Relaxed structures: SrCu2O3

In SrCu2O3, one Cu atom in 12 was replaced by Ni or Zn. All runs used one cell of 36 atoms, in which the atoms and the lattice relaxed.

Ni substituting for Cu in SrCu2O3 (Cmmm), 1 in 12, spin-polarized, relaxed in r2SCAN:
36
Lattice="-3.9123 0 7.0272 5.8676 -5.7456 -0.0005 5.8676 5.7456 -0.0005" pbc="T T T"
Sr 3.898 -0.027 0.002
O 5.93 3.801 1.737
Cu 3.913 -3.833 1.761
O 5.854 -3.771 1.761
O 7.823 -1.956 1.756
Ni 1.956 -1.882 1.757
O 3.849 -1.945 1.776
Cu 5.867 -1.884 1.757
O 1.956 0.013 1.757
O 5.879 0.002 1.757
O 9.767 0.002 1.756
Cu 1.956 1.903 1.757
Cu 5.867 1.913 1.752
O 3.925 1.975 1.751
O 7.823 2.003 1.756
Cu 3.912 3.861 1.756
Sr 0.014 -0.027 3.511
Sr 3.896 -0.018 3.515
Sr 7.824 0.017 3.519
Cu 3.916 -3.857 5.274
O 1.957 -3.807 5.283
O 0 -1.973 5.27
O 3.912 -1.965 5.29
Cu 1.96 -1.907 5.269
Cu 5.867 -1.907 5.27
O -1.949 -0.001 5.261
O 1.948 -0.001 5.28
O 5.867 -0.012 5.27
O 0 1.95 5.27
Cu 1.95 1.888 5.266
O 3.91 1.939 5.257
Cu 5.867 1.889 5.27
O 1.955 3.78 5.25
Cu 3.907 3.839 5.271
Sr 3.91 0.017 7.02
Sr 1.97 5.728 7.024

Ni substituting for Cu in SrCu2O3 (Cmmm), 1 in 12, spin-polarized, relaxed in PBEsol (doubtful):
36
Lattice="-3.9056 0 6.9926 5.8583 -5.7023 0 5.8583 5.7023 0" pbc="T T T"
Sr 0.012 -0.013 0.003
Sr 3.895 -0.014 0.003
Sr 7.81 0.008 0.002
Cu 3.906 -3.814 1.748
O 5.852 -3.755 1.75
Ni 1.953 -1.862 1.748
Cu 5.847 -1.875 1.75
O 7.811 -1.948 1.748
O 1.953 0.009 1.748
O 9.748 0.001 1.746
Cu 1.953 1.884 1.748
O 3.911 1.947 1.746
Cu 5.858 1.888 1.748
O 7.811 1.978 1.748
Cu 3.917 3.827 1.747
O 5.945 3.762 1.746
O 3.819 -1.94 1.751
O 5.875 0.001 1.75
Sr 0.01 -0.014 3.494
Sr 3.894 -0.013 3.494
Sr 7.813 0.008 3.494
Cu 3.907 -3.827 5.247
O 0 -1.951 5.244
Cu 1.953 -1.884 5.239
Cu 5.858 -1.881 5.244
O -1.95 -0.003 5.237
O 5.858 -0.003 5.244
O 0 1.941 5.244
Cu 1.951 1.875 5.242
O 3.904 1.937 5.235
Cu 5.858 1.874 5.244
O 1.951 3.755 5.234
O 1.955 -3.765 5.254
O 3.908 -1.948 5.255
O 1.95 -0.003 5.252
Cu 3.905 3.818 5.25

Zn substituting for Cu in SrCu2O3 (Cmmm), 1 in 12, relaxed in r2SCAN:
36
Lattice="-3.9458 0 7.0097 5.9189 -5.7427 0.0001 5.9189 5.7427 0.0001" pbc="T T T"
Sr 7.892 0.003 0.001
Cu 3.955 -3.851 1.752
O 5.937 -3.801 1.751
O 3.977 -1.964 1.751
O 7.892 -1.961 1.753
Zn 1.973 -1.926 1.752
Cu 5.936 -1.906 1.752
O 1.973 0.004 1.752
O 5.899 -0.006 1.751
O 9.885 -0.006 1.754
Cu 1.973 1.887 1.752
O 3.928 1.942 1.754
Cu 5.91 1.892 1.753
O 7.892 1.901 1.753
Cu 3.929 3.836 1.753
O 5.888 3.779 1.754
Sr -0.018 0.014 3.508
Sr 3.964 0.013 3.509
Sr 7.892 0.003 3.504
O 1.971 -3.773 5.248
O 1.977 0.007 5.25
Cu 3.945 -3.839 5.259
O 3.947 -1.954 5.252
O 0 -1.948 5.257
Cu 1.974 -1.887 5.254
Cu 5.919 -1.891 5.257
O -1.977 0.007 5.265
O 5.919 0.008 5.257
Cu 1.974 1.903 5.256
Cu 5.919 1.907 5.257
O 0 1.965 5.257
O 3.948 1.97 5.267
O 1.972 3.789 5.263
Cu 3.945 3.856 5.261
Sr 0.018 0.014 7.007
Sr 7.874 0.013 7.006

Zn substituting for Cu in SrCu2O3 (Cmmm), 1 in 12, relaxed in PBEsol:
36
Lattice="-3.9309 0 6.9702 5.8966 -5.7186 0.0001 5.8966 5.7186 0.0001" pbc="T T T"
Sr 7.862 0.001 0.001
Cu 3.939 -3.837 1.742
O 5.914 -3.786 1.741
O 3.965 -1.954 1.741
Zn 1.966 -1.919 1.743
Cu 5.914 -1.896 1.742
O 7.862 -1.949 1.743
O 1.966 0.003 1.743
O 5.868 -0.006 1.741
O 9.856 -0.006 1.744
Cu 1.966 1.878 1.743
O 3.913 1.933 1.745
Cu 5.889 1.881 1.743
O 7.862 1.885 1.743
Cu 3.913 3.822 1.743
O 5.862 3.765 1.744
Sr -0.018 0.015 3.489
Sr 3.95 0.015 3.49
Sr 7.862 0.001 3.485
O 1.964 -3.758 5.216
Cu 3.93 -3.825 5.228
O 0 -1.938 5.228
Cu 1.966 -1.877 5.223
O 3.932 -1.944 5.22
Cu 5.897 -1.881 5.228
O -1.97 0.007 5.234
O 1.97 0.007 5.221
O 5.897 0.008 5.228
Cu 1.967 1.893 5.228
Cu 5.897 1.897 5.228
O 0 1.956 5.228
O 3.933 1.961 5.24
O 1.964 3.775 5.235
Cu 3.93 3.842 5.232
Sr 0.019 0.015 6.966
Sr 7.843 0.015 6.965

Zn substituting for Cu in SrCu2O3 (Cmmm), 1 in 12, relaxed in HSE06:
36
Lattice="-3.9722 0 7.0507 5.9586 -5.7257 0.0002 5.9586 5.7257 0.0002" pbc="T T T"
Sr 7.945 0.01 0.002
Cu 3.989 -3.834 1.763
O 5.998 -3.792 1.762
O 3.992 -1.953 1.762
O 7.945 -1.951 1.763
Zn 1.986 -1.93 1.763
Cu 5.972 -1.904 1.762
O 1.986 0.017 1.763
O 5.935 -0.005 1.762
O 9.954 -0.005 1.764
Cu 1.986 1.883 1.763
O 3.933 1.933 1.764
Cu 5.943 1.892 1.763
O 7.945 1.873 1.763
Cu 3.959 3.822 1.763
O 5.939 3.773 1.763
Sr -0.019 0.01 3.528
Sr 3.992 0.009 3.529
Sr 7.944 0.01 3.523
O 1.986 -3.765 5.282
Cu 3.972 -3.825 5.291
O 0 -1.938 5.288
Cu 1.988 -1.884 5.288
O 3.976 -1.944 5.286
Cu 5.959 -1.888 5.288
O -1.99 0.007 5.296
O 1.99 0.007 5.281
O 5.959 0.008 5.288
Cu 1.987 1.901 5.286
Cu 5.959 1.905 5.288
O 0 1.955 5.288
O 3.973 1.961 5.295
O 1.983 3.782 5.29
Cu 3.971 3.841 5.289
Sr 0.019 0.01 7.049
Sr 7.925 0.009 7.048
